Relaxed structures: InGa3P4

In InGa3P4, one In atom in 4 was replaced by Ge or Cd. All runs used one cell of 32 atoms, in which the atoms and the lattice relaxed.

InGa3P4 (I-42m), relaxed in r2SCAN (VASP):
{"group": "I-42m", "cell": {"a": 5.568, "c": 11.099}, "sites": [["Ga", "2b", 0, 0, 0.5], ["Ga", "4d", 0, 0.5, 0.25], ["In", "2a", 0, 0, 0], ["P", "8i", 0.2367, 0.2367, 0.6302]]}

Ge substituting for In in InGa3P4 (I-42m), 1 in 4, relaxed in r2SCAN (VASP):
{"group": "I-4m2", "cell": {"a": 7.87, "c": 22.041}, "sites": [["Ga", "4e", 0, 0, 0.2518], ["Ga", "4f", 0, 0.5, 0.5009], ["Ga", "16j", 0.2479, 0.248, 0.8759], ["Ge", "2a", 0, 0, 0], ["In", "2b", 0, 0, 0.5], ["In", "2c", 0, 0.5, 0.25], ["In", "2d", 0, 0.5, 0.75], ["P", "8i", 0, 0.2351, 0.8147], ["P", "8i", 0, 0.2394, 0.3166], ["P", "8i", 0, 0.2577, 0.0618], ["P", "8i", 0, 0.2632, 0.5653]]}

Ge substituting for In in InGa3P4 (I-42m), 1 in 4, relaxed in PBEsol (VASP):
{"group": "I-4m2", "cell": {"a": 7.853, "c": 21.915}, "sites": [["Ga", "4e", 0, 0, 0.2524], ["Ga", "4f", 0, 0.5, 0.5009], ["Ga", "16j", 0.2472, 0.2476, 0.876], ["Ge", "2a", 0, 0, 0], ["In", "2b", 0, 0, 0.5], ["In", "2c", 0, 0.5, 0.25], ["In", "2d", 0, 0.5, 0.75], ["P", "8i", 0, 0.2346, 0.8145], ["P", "8i", 0, 0.2403, 0.3171], ["P", "8i", 0, 0.2563, 0.0614], ["P", "8i", 0, 0.2632, 0.5654]]}

Cd substituting for In in InGa3P4 (I-42m), 1 in 4, relaxed in r2SCAN (VASP):
{"group": "I-4m2", "cell": {"a": 7.844, "c": 22.318}, "sites": [["Cd", "2a", 0, 0, 0], ["Ga", "4e", 0, 0, 0.2491], ["Ga", "4f", 0, 0.5, 0.0004], ["Ga", "16j", 0.2488, 0.2511, 0.3753], ["In", "2b", 0, 0, 0.5], ["In", "2c", 0, 0.5, 0.25], ["In", "2d", 0, 0.5, 0.75], ["P", "8i", 0, 0.2355, 0.3145], ["P", "8i", 0, 0.2374, 0.8156], ["P", "8i", 0, 0.2633, 0.5651], ["P", "8i", 0, 0.2634, 0.0656]]}

Cd substituting for In in InGa3P4 (I-42m), 1 in 4, relaxed in PBEsol (VASP):
{"group": "I-4m2", "cell": {"a": 7.819, "c": 22.249}, "sites": [["Cd", "2a", 0, 0, 0], ["Ga", "4e", 0, 0, 0.2491], ["Ga", "4f", 0, 0.5, 0.0005], ["Ga", "16j", 0.2485, 0.2512, 0.1246], ["In", "2b", 0, 0, 0.5], ["In", "2c", 0, 0.5, 0.25], ["In", "2d", 0, 0.5, 0.75], ["P", "8i", 0, 0.2356, 0.3146], ["P", "8i", 0, 0.2375, 0.8156], ["P", "8i", 0, 0.2622, 0.0652], ["P", "8i", 0, 0.2634, 0.5651]]}
